Relaxed structures: Pt5InSi

In Pt5InSi, every Si atom was replaced by Al, As or Pb. Each began in the structure of Pt5InSi, and the atoms and the lattice relaxed within its symmetry.

Pt5InSi (P4/mmm), relaxed in PBE:
{"group": "P4/mmm", "cell": {"a": 3.993, "c": 7.15}, "sites": [["In", "1c", 0.5, 0.5, 0], ["Pt", "1a", 0, 0, 0], ["Pt", "4i", 0, 0.5, 0.297], ["Si", "1b", 0, 0, 0.5]]}

Pt5InAs (P4/mmm), relaxed in PBE:
{"group": "P4/mmm", "cell": {"a": 4.058, "c": 7.155}, "sites": [["As", "1b", 0, 0, 0.5], ["In", "1c", 0.5, 0.5, 0], ["Pt", "1a", 0, 0, 0], ["Pt", "4i", 0, 0.5, 0.2858]]}

Pt5InAs (P4/mmm), held on the lattice of Pt5InSi, relaxed in PBE:
{"group": "P4/mmm", "cell": {"a": 3.993, "c": 7.15}, "sites": [["As", "1b", 0, 0, 0.5], ["In", "1c", 0.5, 0.5, 0], ["Pt", "1a", 0, 0, 0], ["Pt", "4i", 0, 0.5, 0.2863]]}
